Relaxed structures from a DFT study of S on O's site in ZrO2 (Pca21)

They can include metastable forms and reference structures, such as a clean host or a free molecule. Learned potentials proposed many of the starting structures, and made any amorphous part.

A periodic cell (O63SZr32, charge +3, atomic moments summing to 0.8 μB), relaxed in r2SCAN:
96
Lattice="10.5722 0 0 5.2861 -10.1442 0 5.2861 0 -10.1948" pbc="T T T"
Zr 15.999 -3.916 -10.187
O 11.923 -5.228 -8.957
O 6.665 -0.242 -8.983
O 14.724 -9.978 -8.905
O 19.951 -9.893 -8.926
O 17.28 -5.256 -8.89
O 14.594 -5.075 -8.903
O 9.222 -4.666 -8.936
O 12.041 -0.169 -8.915
O 16.533 -7.911 -8.402
O 13.265 -7.454 -8.427
O 8.774 -7.206 -8.375
O 11.252 -2.926 -8.367
O 13.905 -2.206 -8.395
O 5.919 -2.919 -8.339
S 11.668 -7.694 -8.188
O 8.556 -2.004 -8.216
Zr 18.345 -8.918 -7.662
Zr 5.068 -1.188 -7.67
Zr 13.206 -9.466 -7.564
Zr 15.803 -6.199 -7.57
Zr 10.195 -5.837 -7.562
Zr 13.058 -3.899 -7.647
Zr 7.681 -3.768 -7.641
Zr 10.52 -1.238 -7.605
O 9.165 -9.923 -6.391
O 14.428 -4.893 -6.361
O 6.526 -0.289 -6.371
O 11.838 -0.146 -6.376
O 14.535 -10.066 -6.256
O 6.493 -5.216 -6.346
O 11.782 -5.222 -6.346
O 9.072 -4.76 -6.286
O 12.52 -8.032 -5.941
O 7.195 -7.892 -5.874
O 15.089 -7.323 -5.925
O 12.511 -2.854 -5.859
O 9.866 -7.212 -5.84
O 7.201 -2.891 -5.757
O 4.565 -2.178 -5.841
O 9.911 -2.206 -5.762
Zr 16.047 -8.958 -5.08
Zr 10.706 -8.947 -5.117
Zr 13.384 -6.247 -5.104
Zr 5.419 -3.85 -5.061
Zr 13.392 -1.177 -5.109
Zr 8.089 -6.264 -5.043
Zr 10.774 -3.855 -5.009
Zr 8.114 -1.272 -5.001
O 14.659 -9.967 -3.787
O 9.365 -9.95 -3.83
O 6.704 -5.261 -3.817
O 12.038 -5.266 -3.793
O 9.383 -4.904 -3.788
O 14.642 -4.912 -3.817
O 6.716 -0.175 -3.833
O 12.015 -0.188 -3.836
O 13.955 -7.305 -3.359
O 6.025 -7.954 -3.305
O 11.309 -7.935 -3.341
O 8.654 -7.262 -3.259
O 6.008 -2.874 -3.254
O 3.376 -2.201 -3.281
O 11.327 -2.896 -3.233
O 8.671 -2.216 -3.235
Zr 7.793 -8.973 -2.564
Zr 13.058 -8.966 -2.577
Zr 5.118 -6.288 -2.565
Zr 7.767 -3.907 -2.566
Zr 5.135 -1.166 -2.561
Zr 10.434 -1.208 -2.564
Zr 10.443 -6.266 -2.539
Zr 13.088 -3.893 -2.525
O 9.161 -9.953 -1.269
O 14.442 -9.984 -1.295
O 6.521 -5.272 -1.305
O 3.886 -4.921 -1.268
O 9.162 -4.855 -1.273
O 1.26 -0.233 -1.323
O 6.525 -0.194 -1.281
O 11.792 -5.265 -1.25
O 7.149 -7.958 -0.763
O 12.49 -7.928 -0.765
O 4.553 -7.307 -0.752
O 9.801 -7.276 -0.701
O 1.949 -2.921 -0.663
O 7.219 -2.895 -0.727
O 4.572 -2.183 -0.72
O 9.891 -2.179 -0.693
Zr 5.406 -9.071 -0.167
Zr 8.044 -6.213 -0.137
Zr 5.454 -3.874 -0.058
Zr 10.764 -8.961 -0.028
Zr 13.369 -6.248 -0.006
Zr 2.824 -1.215 -0.036
Zr 8.087 -1.202 -0.021

A periodic cell (O63SZr32), relaxed in r2SCAN:
96
Lattice="10.5722 0 0 5.2861 -10.1442 0 5.2861 0 -10.1948" pbc="T T T"
Zr 16.006 -3.863 -10.191
O 11.98 -5.231 -8.968
O 9.277 -4.841 -8.986
O 14.625 -9.949 -8.928
O 19.924 -9.933 -8.928
O 17.247 -5.27 -8.913
O 14.623 -4.868 -8.913
O 6.713 -0.181 -8.92
O 11.986 -0.18 -8.929
O 11.283 -7.979 -8.377
O 16.515 -7.978 -8.357
O 8.489 -7.284 -8.436
O 13.905 -7.249 -8.368
O 5.972 -2.881 -8.368
O 11.304 -2.86 -8.412
O 8.636 -2.181 -8.371
O 13.92 -2.152 -8.386
Zr 10.214 -6.344 -7.876
Zr 15.692 -6.244 -7.651
Zr 7.75 -3.889 -7.659
Zr 13.085 -3.865 -7.672
Zr 5.122 -1.17 -7.66
Zr 10.402 -1.18 -7.687
Zr 18.312 -8.995 -7.633
Zr 13.061 -8.944 -7.627
O 9.132 -10.001 -6.389
O 14.445 -9.956 -6.387
O 6.494 -5.277 -6.365
O 9.067 -4.916 -6.411
O 6.491 -0.192 -6.38
O 11.786 -0.212 -6.383
S 11.73 -5.469 -6.272
O 14.478 -4.878 -6.339
O 9.764 -7.381 -5.965
O 9.84 -2.148 -5.866
O 7.194 -7.982 -5.823
O 15.189 -7.292 -5.816
O 7.22 -2.877 -5.828
O 12.483 -2.863 -5.812
O 4.58 -2.207 -5.842
O 12.592 -8.068 -5.697
Zr 16.039 -9.007 -5.108
Zr 10.73 -8.942 -5.126
Zr 8.101 -6.275 -5.135
Zr 5.464 -3.897 -5.106
Zr 8.068 -1.16 -5.128
Zr 13.396 -1.204 -5.112
Zr 13.56 -6.345 -4.949
Zr 10.654 -3.713 -4.947
O 9.365 -9.958 -3.829
O 14.617 -9.953 -3.829
O 6.759 -5.271 -3.818
O 9.378 -4.916 -3.823
O 14.737 -4.93 -3.782
O 6.697 -0.229 -3.815
O 12 -0.197 -3.828
O 12.081 -5.235 -3.686
O 8.71 -2.237 -3.356
O 6.008 -7.974 -3.272
O 11.294 -7.944 -3.301
O 8.68 -7.28 -3.306
O 6.019 -2.884 -3.269
O 3.385 -2.205 -3.298
O 11.312 -2.835 -3.193
O 13.985 -7.284 -3.126
Zr 7.792 -8.956 -2.575
Zr 13.017 -8.989 -2.562
Zr 7.781 -3.886 -2.571
Zr 5.13 -1.185 -2.563
Zr 5.205 -6.274 -2.491
Zr 10.444 -6.248 -2.55
Zr 13.097 -3.875 -2.512
Zr 10.405 -1.13 -2.539
O 9.152 -9.946 -1.278
O 14.437 -9.93 -1.279
O 6.534 -5.229 -1.276
O 3.88 -4.891 -1.284
O 9.155 -4.869 -1.275
O 1.235 -0.183 -1.276
O 6.505 -0.178 -1.274
O 11.776 -5.237 -1.23
O 7.216 -7.926 -0.76
O 12.479 -7.946 -0.76
O 7.23 -2.852 -0.758
O 9.864 -7.246 -0.726
O 1.942 -2.885 -0.685
O 4.572 -2.178 -0.735
O 9.86 -2.159 -0.733
O 4.612 -7.205 -0.593
Zr 13.313 -6.233 -0.065
Zr 5.466 -8.969 -0.007
Zr 10.719 -8.946 -0.002
Zr 8.09 -6.24 -0.004
Zr 5.463 -3.865 -0.014
Zr 2.807 -1.171 -0.002
Zr 8.087 -1.165 -0.008

A periodic cell (O63SZr32, charge +2), relaxed in r2SCAN:
96
Lattice="10.5722 0 0 5.2861 -10.1442 0 5.2861 0 -10.1948" pbc="T T T"
Zr 10.759 -8.95 -10.175
Zr 15.995 -8.944 -10.194
Zr 13.381 -6.231 -10.179
Zr 15.999 -3.866 -10.193
Zr 8.073 -1.174 -10.188
O 9.242 -4.784 -9.024
O 14.611 -9.946 -8.939
O 19.901 -9.941 -8.926
O 17.221 -5.277 -8.876
O 11.958 -5.234 -8.86
O 14.607 -4.849 -8.896
O 6.698 -0.166 -8.918
O 11.965 -0.184 -8.942
O 8.514 -7.281 -8.4
O 13.893 -7.269 -8.385
O 11.289 -2.858 -8.429
O 5.951 -2.849 -8.403
O 8.617 -2.166 -8.378
O 13.899 -2.157 -8.404
O 11.273 -7.987 -8.332
O 16.509 -7.976 -8.339
Zr 10.226 -6.283 -8.023
Zr 18.302 -8.994 -7.667
Zr 7.699 -3.865 -7.655
Zr 13.067 -3.801 -7.667
Zr 5.123 -1.153 -7.689
Zr 10.386 -1.175 -7.707
Zr 13.077 -8.957 -7.629
Zr 15.636 -6.254 -7.623
O 8.923 -5.03 -6.493
O 14.484 -9.966 -6.394
O 9.193 -9.908 -6.361
O 6.512 -0.244 -6.377
O 11.831 -0.242 -6.381
O 6.329 -5.216 -6.309
O 14.185 -5.014 -6.338
S 11.325 -5.806 -5.939
O 4.481 -2.257 -5.947
O 9.811 -2.186 -5.939
O 7.305 -7.968 -5.834
O 15.206 -7.313 -5.78
O 10.179 -7.035 -5.803
O 12.389 -3.003 -5.814
O 7.182 -2.874 -5.817
O 12.641 -8.148 -5.683
Zr 8.103 -1.179 -5.16
Zr 10.808 -9.052 -5.074
Zr 16.07 -9.011 -5.105
Zr 7.998 -6.217 -5.091
Zr 13.395 -1.216 -5.128
Zr 5.404 -3.842 -5.044
Zr 13.528 -6.414 -4.887
Zr 10.586 -3.595 -4.783
O 9.374 -10.014 -3.838
O 14.632 -9.972 -3.828
O 6.765 -5.257 -3.76
O 9.368 -4.951 -3.82
O 14.771 -4.982 -3.778
O 6.705 -0.229 -3.829
O 12.027 -0.201 -3.823
O 12.122 -5.218 -3.64
O 8.85 -2.345 -3.483
O 8.719 -7.322 -3.366
O 3.449 -2.28 -3.403
O 6.034 -7.965 -3.292
O 11.342 -7.941 -3.314
O 6.069 -2.856 -3.285
O 14.022 -7.304 -3.065
O 11.385 -2.782 -3.139
Zr 7.807 -8.944 -2.57
Zr 13.032 -8.991 -2.539
Zr 10.443 -6.269 -2.534
Zr 7.801 -3.874 -2.539
Zr 13.134 -3.879 -2.485
Zr 5.125 -1.193 -2.546
Zr 10.425 -1.09 -2.499
Zr 5.225 -6.284 -2.446
O 9.156 -9.955 -1.285
O 14.454 -9.909 -1.269
O 3.886 -4.914 -1.286
O 9.158 -4.876 -1.268
O 1.243 -0.164 -1.263
O 6.511 -0.178 -1.284
O 6.543 -5.214 -1.221
O 11.767 -5.247 -1.21
O 7.194 -7.894 -0.781
O 7.216 -2.826 -0.78
O 4.535 -2.2 -0.782
O 9.83 -2.166 -0.764
O 12.477 -7.955 -0.74
O 9.839 -7.257 -0.742
O 1.941 -2.89 -0.677
O 4.632 -7.156 -0.481
Zr 13.276 -6.225 -0.047
Zr 5.447 -3.839 -0.025
Zr 8.078 -1.15 -0.021

A periodic cell (O63SZr32, charge +4), relaxed in r2SCAN:
96
Lattice="10.5722 0 0 5.2861 -10.1442 0 5.2861 0 -10.1948" pbc="T T T"
Zr 10.718 -3.816 -10.149
O 14.543 -9.912 -8.967
O 9.284 -4.858 -8.954
O 6.627 -0.348 -8.976
O 19.86 -9.971 -8.928
O 17.275 -5.256 -8.934
O 14.634 -4.979 -8.881
O 11.934 -0.17 -8.947
O 11.987 -5.253 -8.73
O 11.195 -8.135 -8.372
O 8.484 -7.3 -8.438
O 11.322 -2.844 -8.379
O 8.649 -2.158 -8.414
O 13.938 -2.195 -8.433
O 16.405 -7.957 -8.345
O 5.96 -2.936 -8.33
O 13.583 -7.165 -8.013
Zr 10.137 -6.372 -7.804
Zr 12.979 -9.264 -7.743
Zr 7.797 -3.855 -7.683
Zr 5.086 -1.2 -7.67
Zr 10.399 -1.164 -7.695
Zr 18.274 -9.016 -7.639
Zr 15.816 -6.187 -7.567
Zr 13.15 -3.776 -7.635
S 12.496 -6.612 -6.935
O 9.1 -9.989 -6.378
O 14.405 -9.919 -6.389
O 9.304 -4.888 -6.382
O 6.485 -0.15 -6.388
O 11.781 -0.223 -6.375
O 6.626 -5.247 -6.35
O 14.584 -4.773 -6.297
O 12.56 -7.843 -5.883
O 9.879 -7.285 -5.907
O 7.256 -2.845 -5.866
O 9.868 -2.11 -5.884
O 7.231 -7.952 -5.827
O 15.222 -7.218 -5.757
O 12.435 -3.056 -5.829
O 4.544 -2.181 -5.833
Zr 10.62 -8.994 -5.087
Zr 16.051 -8.965 -5.093
Zr 8.137 -6.256 -5.079
Zr 5.552 -3.82 -5.091
Zr 8.101 -1.154 -5.1
Zr 13.35 -1.237 -5.099
Zr 10.579 -3.677 -4.881
Zr 13.711 -6.133 -4.819
O 12.032 -5.187 -4.02
O 9.324 -9.984 -3.852
O 6.695 -0.157 -3.86
O 14.612 -9.934 -3.827
O 6.781 -5.249 -3.762
O 9.375 -4.937 -3.767
O 11.989 -0.186 -3.831
O 14.789 -4.832 -3.709
O 11.314 -7.92 -3.37
O 8.792 -2.299 -3.44
O 8.683 -7.313 -3.307
O 6.088 -2.812 -3.303
O 3.372 -2.196 -3.287
O 6.004 -7.96 -3.248
O 11.336 -2.819 -3.204
O 13.997 -7.222 -3.119
Zr 13.02 -8.957 -2.561
Zr 5.138 -1.173 -2.574
Zr 7.761 -8.959 -2.548
Zr 10.411 -6.299 -2.534
Zr 7.792 -3.853 -2.526
Zr 13.083 -3.861 -2.534
Zr 10.41 -1.113 -2.529
Zr 5.237 -6.27 -2.416
O 9.173 -9.943 -1.307
O 14.429 -9.927 -1.293
O 11.776 -5.239 -1.341
O 3.867 -4.867 -1.264
O 1.239 -0.172 -1.286
O 6.52 -0.172 -1.306
O 6.532 -5.221 -1.154
O 9.142 -4.866 -1.244
O 12.425 -7.915 -0.789
O 4.575 -2.184 -0.761
O 9.837 -2.177 -0.758
O 7.199 -7.913 -0.7
O 9.789 -7.24 -0.678
O 1.927 -2.913 -0.704
O 7.207 -2.85 -0.739
O 4.587 -7.209 -0.595
Zr 13.311 -6.212 -0.086
Zr 2.806 -1.207 -0.087
Zr 5.412 -8.98 -0.017
Zr 10.717 -8.944 -0.03
Zr 8.057 -6.182 -0.026
Zr 10.711 -3.875 0
Zr 8.071 -1.143 -0.042

A periodic cell (O63SZr32, charge -2), relaxed in r2SCAN:
96
Lattice="10.5722 0 0 5.2861 -10.1442 0 5.2861 0 -10.1948" pbc="T T T"
Zr 16.038 -3.841 -10.186
O 14.627 -9.935 -8.952
O 9.338 -4.842 -8.986
O 11.997 -0.164 -8.955
O 19.935 -9.956 -8.924
O 17.291 -5.253 -8.86
O 11.999 -5.247 -8.943
O 14.637 -4.865 -8.913
O 6.718 -0.188 -8.929
O 8.54 -7.334 -8.477
O 11.336 -2.834 -8.494
O 8.619 -2.162 -8.5
O 11.281 -7.996 -8.367
O 16.522 -7.958 -8.372
O 13.908 -7.252 -8.381
O 13.911 -2.159 -8.367
O 5.962 -2.883 -8.339
Zr 10.231 -6.33 -7.821
Zr 18.309 -9.002 -7.654
Zr 10.377 -1.208 -7.741
Zr 13.055 -8.946 -7.64
Zr 15.691 -6.243 -7.628
Zr 13.049 -3.869 -7.645
Zr 7.785 -3.814 -7.601
Zr 5.126 -1.172 -7.648
O 8.874 -5.161 -6.551
O 9.126 -9.992 -6.395
O 14.474 -9.982 -6.401
O 6.514 -0.191 -6.39
O 11.77 -0.237 -6.412
O 6.389 -5.255 -6.319
O 14.402 -4.88 -6.34
S 11.574 -5.27 -6.171
O 9.618 -2.433 -6.224
O 17.735 -7.996 -5.858
O 9.756 -7.426 -5.936
O 12.565 -8.026 -5.759
O 15.141 -7.304 -5.814
O 7.165 -2.868 -5.802
O 12.45 -2.785 -5.776
O 4.547 -2.189 -5.838
Zr 16.013 -9.055 -5.111
Zr 10.745 -8.962 -5.137
Zr 8.047 -6.313 -5.134
Zr 5.425 -3.871 -5.097
Zr 8.188 -1.176 -5.108
Zr 13.368 -1.155 -5.101
Zr 13.473 -6.312 -4.976
Zr 10.612 -3.371 -4.724
O 9.369 -4.902 -3.881
O 9.382 -9.932 -3.831
O 14.525 -9.796 -3.791
O 6.729 -5.283 -3.814
O 14.712 -4.907 -3.787
O 6.703 -0.24 -3.823
O 12.059 -0.097 -3.795
O 12.093 -5.203 -3.627
O 8.766 -2.328 -3.429
O 6.017 -7.944 -3.272
O 11.303 -7.917 -3.324
O 8.686 -7.245 -3.286
O 6.024 -2.894 -3.264
O 3.385 -2.184 -3.296
O 13.949 -7.232 -3.14
O 11.36 -2.86 -2.907
Zr 13.006 -8.97 -2.555
Zr 10.461 -6.198 -2.583
Zr 7.787 -3.93 -2.599
Zr 5.149 -1.175 -2.59
Zr 10.415 -1.073 -2.617
Zr 7.817 -8.906 -2.543
Zr 5.173 -6.275 -2.517
Zr 13.129 -3.867 -2.466
O 9.191 -9.931 -1.296
O 14.44 -9.921 -1.27
O 6.552 -5.253 -1.274
O 3.908 -4.899 -1.267
O 9.183 -4.854 -1.292
O 1.257 -0.161 -1.281
O 6.514 -0.176 -1.284
O 11.794 -5.262 -1.185
O 9.867 -7.243 -0.751
O 7.251 -2.857 -0.802
O 4.588 -2.188 -0.783
O 7.233 -7.925 -0.721
O 12.483 -7.933 -0.743
O 9.871 -2.148 -0.706
O 4.618 -7.224 -0.633
O 2 -2.92 -0.602
Zr 5.461 -8.972 -0.005
Zr 10.736 -8.93 -0.017
Zr 8.119 -6.228 -0.004
Zr 13.329 -6.221 -0.026
Zr 5.477 -3.872 -0.037
Zr 8.113 -1.19 -0.016
Zr 2.808 -1.149 -0.049

A periodic cell (O63SZr32, charge -1, atomic moments summing to 0.7 μB), relaxed in r2SCAN:
96
Lattice="10.5722 0 0 5.2861 -10.1442 0 5.2861 0 -10.1948" pbc="T T T"
O 9.3 -4.838 -8.997
O 14.623 -9.935 -8.944
O 19.926 -9.946 -8.931
O 17.255 -5.273 -8.891
O 11.977 -5.245 -8.944
O 14.615 -4.857 -8.919
O 6.711 -0.183 -8.916
O 11.992 -0.161 -8.939
O 8.522 -7.308 -8.466
O 11.315 -2.836 -8.469
O 11.27 -7.982 -8.375
O 16.514 -7.961 -8.368
O 13.899 -7.243 -8.383
O 5.941 -2.886 -8.36
O 8.62 -2.166 -8.417
O 13.896 -2.146 -8.364
Zr 10.223 -6.317 -7.839
Zr 7.743 -3.87 -7.666
Zr 5.11 -1.175 -7.66
Zr 10.388 -1.183 -7.708
Zr 18.307 -8.985 -7.645
Zr 13.049 -8.929 -7.642
Zr 15.679 -6.237 -7.648
Zr 13.047 -3.86 -7.646
O 8.93 -5.048 -6.505
O 9.123 -9.987 -6.395
O 14.433 -9.949 -6.398
O 6.489 -0.187 -6.381
O 11.762 -0.203 -6.383
O 6.414 -5.256 -6.345
O 14.417 -4.876 -6.342
S 11.602 -5.303 -6.176
O 9.752 -7.403 -5.954
O 9.751 -2.209 -6.026
O 7.189 -2.866 -5.851
O 17.744 -7.972 -5.849
O 15.152 -7.286 -5.822
O 12.459 -2.798 -5.765
O 4.563 -2.194 -5.844
O 12.561 -8.026 -5.747
Zr 8.076 -1.16 -5.162
Zr 16.019 -8.993 -5.115
Zr 10.728 -8.937 -5.133
Zr 8.074 -6.285 -5.139
Zr 5.438 -3.879 -5.108
Zr 13.387 -1.163 -5.103
Zr 13.488 -6.307 -4.972
Zr 10.631 -3.462 -4.721
O 9.381 -4.931 -3.855
O 9.382 -9.944 -3.828
O 14.584 -9.92 -3.845
O 6.748 -5.274 -3.818
O 14.734 -4.92 -3.789
O 6.714 -0.236 -3.818
O 12.027 -0.152 -3.812
O 12.108 -5.22 -3.628
O 8.805 -2.336 -3.485
O 6.015 -7.962 -3.282
O 11.309 -7.933 -3.317
O 8.686 -7.274 -3.298
O 6.049 -2.873 -3.292
O 3.399 -2.196 -3.298
O 13.979 -7.274 -3.164
O 11.366 -2.878 -2.931
Zr 13.029 -8.985 -2.568
Zr 7.807 -8.935 -2.556
Zr 10.46 -6.229 -2.564
Zr 7.793 -3.907 -2.599
Zr 5.142 -1.182 -2.575
Zr 10.415 -1.101 -2.555
Zr 5.191 -6.277 -2.513
Zr 13.14 -3.871 -2.464
O 9.177 -9.942 -1.287
O 14.44 -9.927 -1.282
O 6.549 -5.242 -1.278
O 3.912 -4.914 -1.274
O 9.173 -4.858 -1.291
O 1.257 -0.172 -1.266
O 6.511 -0.179 -1.279
O 11.793 -5.264 -1.197
O 12.483 -7.946 -0.766
O 7.238 -2.848 -0.806
O 4.575 -2.196 -0.772
O 7.225 -7.923 -0.742
O 9.864 -7.244 -0.739
O 9.851 -2.155 -0.713
O 4.611 -7.229 -0.638
O 1.994 -2.924 -0.594
Zr 5.463 -8.969 -0.003
Zr 10.729 -8.937 -0.013
Zr 8.104 -6.227 -0.013
Zr 13.324 -6.24 -0.049
Zr 5.474 -3.87 -0.03
Zr 10.732 -3.854 -0.006
Zr 2.809 -1.161 -0.012
Zr 8.091 -1.178 -0.007

A periodic cell (O63SZr32, charge +1, atomic moments summing to 0.8 μB), relaxed in r2SCAN:
96
Lattice="10.5722 0 0 5.2861 -10.1442 0 5.2861 0 -10.1948" pbc="T T T"
Zr 10.753 -8.964 -10.182
Zr 13.375 -6.238 -10.185
Zr 15.997 -3.869 -10.19
Zr 8.082 -1.175 -10.191
O 9.251 -4.822 -9.005
O 19.907 -9.954 -8.925
O 14.613 -9.948 -8.932
O 17.229 -5.282 -8.896
O 11.957 -5.244 -8.905
O 14.605 -4.862 -8.902
O 6.703 -0.185 -8.914
O 11.969 -0.192 -8.935
O 11.277 -7.993 -8.358
O 8.497 -7.294 -8.419
O 13.896 -7.256 -8.363
O 5.948 -2.875 -8.374
O 11.288 -2.867 -8.408
O 8.624 -2.174 -8.368
O 13.898 -2.171 -8.38
O 16.509 -7.984 -8.344
Zr 10.217 -6.322 -7.933
Zr 18.302 -9.009 -7.652
Zr 7.721 -3.881 -7.66
Zr 13.063 -3.838 -7.661
Zr 5.123 -1.167 -7.666
Zr 10.389 -1.175 -7.694
Zr 13.063 -8.953 -7.627
Zr 15.667 -6.253 -7.641
O 8.996 -4.966 -6.458
O 9.155 -9.957 -6.375
O 14.458 -9.957 -6.387
O 6.497 -0.21 -6.376
O 11.805 -0.228 -6.379
O 6.42 -5.254 -6.34
O 14.356 -4.927 -6.327
S 11.571 -5.546 -6.122
O 9.907 -7.261 -5.908
O 4.543 -2.223 -5.872
O 9.828 -2.151 -5.892
O 7.254 -7.982 -5.824
O 15.207 -7.3 -5.794
O 7.203 -2.876 -5.822
O 12.448 -2.922 -5.802
O 12.61 -8.089 -5.695
Zr 10.758 -8.984 -5.104
Zr 16.054 -9.013 -5.101
Zr 8.065 -6.252 -5.119
Zr 5.435 -3.883 -5.081
Zr 8.076 -1.167 -5.138
Zr 13.4 -1.205 -5.115
Zr 13.553 -6.382 -4.912
Zr 10.612 -3.623 -4.833
O 9.366 -9.981 -3.834
O 14.621 -9.959 -3.825
O 6.768 -5.268 -3.793
O 14.759 -4.955 -3.77
O 9.375 -4.934 -3.82
O 6.702 -0.229 -3.816
O 12.011 -0.204 -3.823
O 12.097 -5.225 -3.658
O 8.782 -2.293 -3.416
O 6.016 -7.979 -3.274
O 11.311 -7.945 -3.302
O 8.69 -7.294 -3.309
O 6.04 -2.875 -3.274
O 3.406 -2.234 -3.335
O 13.999 -7.294 -3.092
O 11.35 -2.807 -3.138
Zr 7.797 -8.953 -2.566
Zr 7.786 -3.886 -2.557
Zr 5.126 -1.192 -2.557
Zr 13.018 -8.993 -2.549
Zr 5.217 -6.286 -2.466
Zr 10.442 -6.261 -2.541
Zr 13.121 -3.88 -2.487
Zr 10.408 -1.1 -2.512
O 9.154 -9.953 -1.279
O 14.438 -9.927 -1.272
O 3.885 -4.909 -1.28
O 9.155 -4.875 -1.271
O 1.236 -0.178 -1.263
O 6.506 -0.187 -1.275
O 6.537 -5.228 -1.242
O 11.772 -5.246 -1.218
O 7.207 -7.92 -0.758
O 7.221 -2.85 -0.761
O 4.553 -2.195 -0.755
O 12.473 -7.957 -0.747
O 9.851 -7.251 -0.72
O 1.943 -2.897 -0.664
O 9.843 -2.163 -0.737
O 4.614 -7.196 -0.552
Zr 13.294 -6.235 -0.055
Zr 10.711 -8.95 -0.001
Zr 5.45 -3.859 -0.012
Zr 8.078 -1.165 -0.012

A periodic cell (O63SZr32, charge +3, atomic moments summing to 0.8 μB), relaxed in r2SCAN:
96
Lattice="10.5722 0 0 5.2861 -10.1442 0 5.2861 0 -10.1948" pbc="T T T"
Zr 10.749 -8.934 -10.154
Zr 8.068 -1.179 -10.19
Zr 13.362 -6.227 -10.149
O 9.245 -4.794 -9.03
O 14.607 -9.939 -8.939
O 19.902 -9.944 -8.922
O 17.224 -5.275 -8.926
O 14.608 -4.837 -8.908
O 6.699 -0.155 -8.913
O 11.963 -0.182 -8.941
O 11.947 -5.245 -8.786
O 16.534 -7.969 -8.353
O 8.551 -7.284 -8.42
O 13.898 -7.258 -8.36
O 11.301 -2.853 -8.418
O 5.961 -2.849 -8.434
O 8.622 -2.172 -8.39
O 13.899 -2.147 -8.392
O 11.254 -7.967 -8.289
Zr 10.203 -6.251 -7.973
Zr 18.309 -8.998 -7.669
Zr 15.659 -6.247 -7.663
Zr 7.697 -3.861 -7.67
Zr 5.127 -1.156 -7.693
Zr 10.385 -1.164 -7.717
Zr 13.072 -8.954 -7.632
Zr 13.082 -3.78 -7.637
O 8.938 -5.079 -6.526
O 14.484 -9.955 -6.394
O 9.207 -9.906 -6.356
O 6.52 -0.251 -6.374
O 11.843 -0.255 -6.381
O 6.348 -5.224 -6.328
O 14.237 -5.007 -6.343
O 4.472 -2.269 -5.952
O 9.79 -2.173 -5.964
O 7.332 -7.978 -5.834
O 15.257 -7.335 -5.812
S 11.344 -5.77 -5.765
O 12.37 -3.026 -5.774
O 7.186 -2.887 -5.831
O 12.638 -8.14 -5.666
O 10.249 -6.98 -5.679
Zr 8.094 -1.172 -5.167
Zr 10.81 -9.077 -5.056
Zr 16.087 -9.045 -5.098
Zr 7.967 -6.217 -5.085
Zr 5.402 -3.851 -5.057
Zr 13.398 -1.218 -5.128
Zr 13.636 -6.47 -4.944
Zr 10.511 -3.525 -4.741
O 9.364 -10.025 -3.835
O 14.63 -9.981 -3.826
O 6.731 -5.264 -3.755
O 12.021 -5.302 -3.773
O 9.323 -4.952 -3.826
O 14.734 -4.976 -3.781
O 6.704 -0.238 -3.826
O 12.02 -0.223 -3.812
O 8.866 -2.366 -3.504
O 8.68 -7.327 -3.357
O 3.443 -2.284 -3.388
O 6.021 -7.974 -3.294
O 11.298 -7.99 -3.264
O 6.066 -2.856 -3.296
O 14.01 -7.296 -3.083
O 11.382 -2.807 -3.105
Zr 7.788 -8.962 -2.551
Zr 13.028 -8.993 -2.534
Zr 10.367 -6.322 -2.519
Zr 7.78 -3.879 -2.535
Zr 13.143 -3.881 -2.517
Zr 5.127 -1.196 -2.535
Zr 10.418 -1.086 -2.481
Zr 5.221 -6.29 -2.435
O 9.149 -9.96 -1.281
O 14.451 -9.914 -1.263
O 11.788 -5.261 -1.315
O 3.883 -4.896 -1.297
O 9.148 -4.888 -1.271
O 6.511 -0.184 -1.28
O 6.536 -5.213 -1.194
O 1.229 -0.159 -1.248
O 7.188 -7.893 -0.764
O 7.213 -2.825 -0.784
O 4.547 -2.192 -0.765
O 9.826 -2.174 -0.761
O 12.478 -7.958 -0.74
O 9.822 -7.255 -0.714
O 1.962 -2.906 -0.703
O 4.622 -7.162 -0.523
Zr 13.287 -6.229 -0.076
Zr 10.715 -8.951 0.001
Zr 10.721 -3.876 -0.038
Zr 5.449 -3.824 -0.005
Zr 8.075 -1.151 -0.015
